VSn3O8 (Immm)

This crystal was built from NbO2 (P42/mnm) by replacing Nb by V, then replacing 75% of the V by Sn in an ordered pattern.

Method
The geometry is from PBE (VASP, 520 eV cutoff) under symmetry constraints. Values from the machine-learned potential CHGNet 0.3.0 follow a separate relaxation.

Computing times, on virtual CPUs of a shared server
Method | k-points | One run
PBE (VASP) | 7×7×7 | 2.5 min on 8 CPUs
CHGNet 0.3.0 | n/a | under 1 s on 1 CPU
One run is the wall time to compute the 12-atom cell from scratch, at fixed geometry with those k-points, plus any analysis of its bands, orbitals and charges, which differs between methods.

The spins were started parallel, and another order may lie lower.

Structure
Orthorhombic, Immm (No. 71), with a = 6.377 Å, b = 6.714 Å, c = 6.720 Å
O 4g (0, 0.304, 0), 4h (0, 0.204, 1/2), 8m (0.264, 0, 0.188)
Sn 4f (0.250, 1/2, 0), 2a (0, 0, 0)
V 2b (1/2, 0, 0)

V has 6 O at 1.96 to 1.99 Å; Sn has 6 O at 2.04 to 2.10 Å.

Properties
Property | PBE | CHGNet 0.3.0
Band gap (eV) | 0.43 | n/a
Formation energy (eV/atom) | −1.785 | n/a
Spin moment per atom (μB) | 0.08 | n/a
Volume per atom (Å³) | 11.99 | 12.01
Bulk modulus (GPa) | n/a | 153

In PBE the valence edge is mainly V d; the conduction edge is mainly V d. Local-orbital AM05 in the program SIESTA disagrees on the band gap, giving 0.13 eV.

Stability
At 0 K, CHGNet 0.3.0 finds no imaginary vibration at the zone centre. Its PBE energy of mixing from VO2 and SnO2 in the P42/mnm structure is +39 meV/atom.